Ge4Se3Te (Pm)

The starting structure is that of GeSe (Pnma), with 1/4 of the Se replaced by Te in one ordered arrangement.

Method
Structure relaxed by r2SCAN+rVV10 in the program VASP. Also run on that structure: G0W0@PBE (VASP). Relaxed separately: rev-vdW-DF2 (VASP).

Computing times, on virtual CPUs of a shared AMD EPYC server
Method | k-points | One run
r2SCAN+rVV10 (VASP) | 6×7×3 | not given
rev-vdW-DF2 (VASP) | 6×7×3 | not given
SCAN (GPAW) | 6×7×3 | 4.3 min on 2 CPUs
PBE0@PBE (GPAW) | 4×4×2 | 2.1 min on 2 CPUs
G0W0@PBE (VASP) | 3×3×1 | not given
One run is the wall time to compute the 8-atom cell from scratch, at fixed geometry with those k-points, plus any analysis of its bands, orbitals and charges, which differs between methods.

The G0W0@PBE k-mesh misses a band edge, which was reached by a step of 0.15 eV along the r2SCAN+rVV10 bands. Spin-orbit coupling is left out of the properties listed below, though the crystal holds Te.

Structure
data_Ge4Se3Te
_symmetry_space_group_name_H-M 'Pm'
_symmetry_Int_Tables_number 6
_cell_length_a 4.583
_cell_length_b 3.89
_cell_length_c 11.143
_cell_angle_alpha 90
_cell_angle_beta 90.26
_cell_angle_gamma 90
loop_
_atom_site_label
_atom_site_fract_x
_atom_site_fract_y
_atom_site_fract_z
Ge1 0.0766 0.5 0.8663
Ge2 0.8855 0 0.1315
Ge3 0.6249 0 0.6152
Ge4 0.39 0.5 0.3782
Se1 0.5191 0.5 0.156
Se2 0.0232 0 0.3539
Se3 0.9905 0.5 0.6412
Te1 0.4904 0 0.8577

Properties
Property | r2SCAN+rVV10 | G0W0@PBE | rev-vdW-DF2
Band gap (eV) | 0.75 | 0.88 | 0.44
Formation energy (eV/atom) | −0.150 | n/a | −0.191
Volume per atom (Å³) | 24.83 | n/a | 24.73
Harmonic-mean electron mass (m_e) | 0.274 | n/a | 0.231
Harmonic-mean hole mass (m_e) | 0.36 | n/a | 0.34

In r2SCAN+rVV10 the gap is indirect; the valence edge is mainly Te p, Ge s and Se p; the conduction edge is mainly Ge p. The hybrid PBE0@PBE in the program GPAW disagrees on the band gap, giving 1.54 eV.

Experiment
A sample of this composition has been made, with a cell that fits R3m (Shekhawat et al., 2021).